Relaxed structures: Ba3Ti2O6

One point defect at a time was put into Ba3Ti2O6: Ti vacancy; Ba vacancy (9-fold site). The perfect cell has 44 atoms. Its lattice was held, and the atoms relaxed.

Ba3Ti2O6 (I4/mmm), relaxed in r2SCAN+rVV10:
{"group": "I4/mmm", "cell": {"a": 3.976, "c": 21.576}, "sites": [["Ba", "2b", 0, 0, 0.5], ["Ba", "4e", 0, 0, 0.317], ["O", "4e", 0, 0, 0.1891], ["O", "8g", 0, 0.5, 0.0928], ["Ti", "4e", 0, 0, 0.0998]]}

A neutral Ti vacancy in Ba3Ti2O6 (I4/mmm), 44-atom cell, relaxed in r2SCAN:
43
Lattice="-7.9743 0 0 0 -7.9743 0 1.9936 1.9936 10.8585" pbc="T T T"
O -0.008 -5.998 1.948
O -2.011 -3.995 1.948
O -3.98 -5.984 1.959
O -5.963 -3.998 1.969
O -3.978 -1.991 1.982
O -0.011 -1.976 1.969
O -5.978 0.009 1.982
O -1.997 0.007 1.959
Ti -5.973 -5.989 2.225
Ti -5.973 -1.986 2.178
Ti -2.001 -1.986 2.225
Ti -2.003 -5.99 2.252
Ba 0.012 -3.976 3.89
Ba -4.005 -3.97 3.98
Ba -4.004 -0.017 4.028
Ba 0.017 -0.018 3.98
O -5.963 -5.997 4.081
O -2.011 -5.998 4.079
O -5.965 -1.978 4.076
O -2.009 -1.976 4.081
O -0.001 -3.988 6.356
O -3.986 -3.986 6.738
O -3.987 0 6.684
O 0.001 0.001 6.738
Ba -6.151 -5.808 7.015
Ba -1.822 -5.809 7.017
Ba -6.149 -2.162 7.008
Ba -1.821 -2.164 7.015
Ti -3.986 0.001 8.501
Ti -3.987 -3.985 8.614
Ti 0.002 0 8.614
O -3.987 -6.026 8.803
O -3.987 -1.947 8.803
O -5.935 0 8.803
O -2.039 0 8.803
O -0.001 -6.211 9.098
O -5.75 -3.986 9.096
O -2.224 -3.988 9.098
O 0.001 -1.763 9.096
Ba -5.968 -1.98 10.804
Ba -2.006 -1.979 10.806
Ba -5.967 1.981 10.806
Ba -2.008 1.979 10.81

A neutral Ti vacancy in Ba3Ti2O6 (I4/mmm), 44-atom cell, relaxed in PBEsol:
43
Lattice="-7.9331 0 0 0 -7.9331 0 1.9833 1.9833 10.6893" pbc="T T T"
O -3.96 -5.953 1.925
O -0.007 -5.967 1.912
O -5.932 -3.974 1.93
O -2.001 -3.974 1.912
O -3.961 -1.981 1.944
O -0.007 -1.965 1.93
O -5.948 0.006 1.944
O -1.987 0.007 1.925
Ti -5.943 -5.957 2.182
Ti -1.992 -5.958 2.21
Ti -5.943 -1.977 2.15
Ti -1.991 -1.976 2.182
Ba 0.01 -3.957 3.818
Ba -3.982 -3.952 3.909
Ba 0.014 -0.015 3.909
O -5.934 -5.965 4.03
O -1.999 -5.966 4.034
O -5.936 -1.969 4.029
O -1.998 -1.967 4.03
Ba -3.981 -0.014 3.952
O 0 -3.967 6.261
O -3.965 -3.965 6.622
O -3.967 0 6.568
O 0.001 0.001 6.622
Ba -6.124 -5.774 6.908
Ba -1.808 -5.774 6.91
Ba -6.122 -2.156 6.902
Ba -1.807 -2.158 6.908
Ti -3.966 0.001 8.375
Ti -3.966 -3.965 8.491
Ti 0.001 0 8.491
O -3.966 -5.993 8.687
O -3.967 -1.94 8.687
O -5.906 0 8.687
O -2.026 0 8.687
O -5.74 -3.965 8.948
O 0.002 -1.773 8.948
O -0.001 -6.159 8.95
O -2.193 -3.967 8.95
Ba -5.941 -5.957 10.635
Ba -5.942 -1.976 10.633
Ba -1.991 -1.975 10.635
Ba -1.992 1.974 10.64

A neutral Ba vacancy (9-fold site) in Ba3Ti2O6 (I4/mmm), 44-atom cell, relaxed in r2SCAN:
43
Lattice="-7.9743 0 0 0 -7.9743 0 1.9936 1.9936 10.8585" pbc="T T T"
Ba -4.001 -3.972 0.011
Ba -7.96 -0.014 0.011
Ba -7.962 -3.975 0.055
Ba -4 -0.013 0.057
O 0 -6.011 1.94
O -2.024 -3.987 1.94
O -3.989 -5.968 1.986
O -5.952 -3.987 1.959
O -3.991 -2.008 2.002
O 0 -1.965 1.959
O -5.995 -0.004 2.002
O -1.981 -0.002 1.986
Ti -6.032 -5.928 2.267
Ti -1.943 -5.93 2.259
Ti -6.032 -2.045 2.279
Ti -1.941 -2.045 2.267
Ba -3.986 0.001 3.906
Ba -3.983 -3.989 3.962
Ba -0.002 0.004 3.962
O -5.916 -6.045 4.09
O -2.056 -6.043 4.082
O -5.916 -1.929 4.101
O -2.058 -1.929 4.09
O -3.985 0.003 6.73
Ba -6.017 -5.944 6.842
Ba -1.958 -5.945 6.849
O -3.985 -3.989 6.759
Ba -6.016 -2.029 6.849
Ba -1.957 -2.03 6.842
O -0.002 0.002 6.759
O -0.002 -3.989 6.894
Ti -3.987 0 8.6
Ti -3.987 -3.987 8.659
Ti 0 -3.987 8.713
Ti 0 0 8.659
O -3.987 -5.984 8.826
O -3.988 -1.99 8.821
O -5.977 -0.001 8.821
O -1.997 0.001 8.826
O -0.001 -5.991 8.9
O -5.97 -3.985 8.896
O -2.004 -3.988 8.9
O 0.002 -1.983 8.896

A neutral Ba vacancy (9-fold site) in Ba3Ti2O6 (I4/mmm), 44-atom cell, relaxed in PBEsol:
43
Lattice="-7.9331 0 0 0 -7.9331 0 1.9833 1.9833 10.6893" pbc="T T T"
Ba -3.981 -3.951 0.009
Ba -7.918 -0.015 0.009
Ba -3.98 -0.014 0.049
Ba 0.012 -3.954 0.066
O 0.001 -5.984 1.896
O -3.969 -5.942 1.937
O -5.917 -3.966 1.917
O -2.017 -3.966 1.896
O 0.001 -1.951 1.917
O -1.975 -0.002 1.937
O -3.97 -1.993 1.954
O -5.959 -0.003 1.954
Ti -5.995 -5.904 2.223
Ti -1.938 -5.905 2.212
Ti -5.995 -2.029 2.237
Ti -1.937 -2.028 2.223
Ba -3.964 0.003 3.846
Ba -3.962 -3.969 3.888
Ba -0.003 0.005 3.888
O -5.879 -6.02 4.041
O -2.051 -6.018 4.031
O -2.053 -1.913 4.041
O -5.879 -1.913 4.053
O -3.965 -3.968 6.64
O -3.964 0.002 6.613
O -0.002 0.002 6.64
Ba -5.985 -5.915 6.749
Ba -1.948 -2.018 6.749
Ba -1.949 -5.916 6.754
O -0.002 -3.968 6.775
Ba -5.985 -2.018 6.756
Ti -3.968 -3.966 8.527
Ti -3.968 -0.001 8.474
Ti 0.001 -0.001 8.527
Ti 0 -3.966 8.585
O -3.966 -5.953 8.698
O -3.969 -1.981 8.696
O -5.947 -0.002 8.696
O -1.986 0 8.698
O -0.001 -5.961 8.774
O -5.938 -3.964 8.773
O -1.995 -3.967 8.774
O 0.003 -1.972 8.773

A neutral Ba vacancy (9-fold site) in Ba3Ti2O6 (I4/mmm), 44-atom cell, relaxed in r2SCAN+rVV10:
43
Lattice="-7.9515 0 0 0 -7.9515 0 1.9879 1.9879 10.7879" pbc="T T T"
Ba -7.939 -3.964 0.05
Ba -3.99 -3.961 0.009
Ba -7.937 -0.014 0.009
Ba -3.989 -0.013 0.054
O 0.001 -5.994 1.925
O -5.935 -3.975 1.944
O -2.018 -3.975 1.925
O 0.001 -1.959 1.944
O -3.978 -5.951 1.971
O -3.98 -2.002 1.987
O -5.977 -0.004 1.987
O -1.976 -0.002 1.971
Ti -6.014 -5.912 2.247
Ti -1.938 -5.913 2.239
Ti -1.937 -2.038 2.247
Ti -6.014 -2.038 2.261
Ba -3.972 -3.978 3.945
Ba -3.974 0.002 3.891
Ba -0.002 0.004 3.945
O -5.9 -6.027 4.072
O -2.049 -6.025 4.064
O -5.9 -1.924 4.083
O -2.051 -1.924 4.072
O -3.974 -3.977 6.709
O -3.973 0.002 6.679
O -0.002 0.002 6.709
Ba -6.001 -5.926 6.791
Ba -1.952 -5.927 6.797
O -0.002 -3.977 6.838
Ba -6 -2.024 6.797
Ba -1.951 -2.025 6.791
Ti -3.976 0 8.549
Ti -3.976 -3.976 8.608
Ti 0 0 8.608
Ti 0 -3.976 8.658
O -3.975 -5.967 8.773
O -0.002 -5.974 8.845
O -5.953 -3.974 8.84
O -1.998 -3.977 8.845
O -3.977 -1.985 8.768
O 0.002 -1.977 8.84
O -5.96 -0.001 8.768
O -1.991 0.001 8.773
